Computed properties of MgAl2Se4 (I422)

This crystal was built from CaAl2Se4 (I422) by replacing Ca by Mg.

How was it computed?
Structure relaxed by r2SCAN in the program VASP. Also run on that structure: the hybrid HSE06 (VASP). Relaxed separately: PBEsol (VASP).

Computing times, on virtual CPUs of a shared Intel Xeon server
Method | k-points | One run
r2SCAN (VASP) | 5×5×5 | not given
PBEsol (VASP) | 5×5×5 | not given
rSCAN (GPAW) | 5×5×5 | 2.4 min on 2 CPUs
TASK (GPAW) | 5×5×5 | 90 s on 2 CPUs
PBE0 (VASP) | 3×3×3 | not given
HSE06 (VASP) | 3×3×3 | not given
One run is the wall time to compute the 7-atom cell from scratch, at fixed geometry with those k-points, plus any analysis of its bands, orbitals and charges, which differs between methods.

A machine-learned potential finds that this structure, once disturbed, distorts and gains at least 115 meV per atom.

Where are the atoms?
The crystal is tetragonal (I422). Its primitive cell in extended XYZ format, in Å:
7
Lattice="-3.6687 3.6687 3.0791 3.6687 -3.6687 3.0791 3.6687 3.6687 -3.0791" pbc="T T T"
Al 0 3.669 0
Al 3.669 0 0
Mg 0 0 0
Se 1.294 4.962 1.54
Se 2.375 1.294 1.54
Se -1.294 2.375 1.54
Se 4.962 -1.294 1.54

What does the calculation predict?
Property | Method and value
Band gap (eV) | r2SCAN gives 1.06, HSE06 gives 1.22, PBEsol gives 0.44
Formation energy (eV/atom) | r2SCAN gives −0.975, PBEsol gives −0.818
Volume per atom (Å³) | r2SCAN gives 23.68, PBEsol gives 22.83
Harmonic-mean electron mass (m_e) | r2SCAN gives 0.177, PBEsol gives 0.122

In r2SCAN the gap is indirect; the valence edge is mainly Se p; the conduction edge is mainly Mg s and Se s. TASK in the program GPAW disagrees on the band gap, giving 2.71 eV. PBE0 typically makes a semiconductor's gap 0.5 eV too wide. The hybrid PBE0 in the program VASP disagrees on the band gap, giving 1.91 eV.

What is known of its stability?
At 0 K, PBEsol finds it unstable, with imaginary vibration at the zone centre (down to 111i cm⁻¹).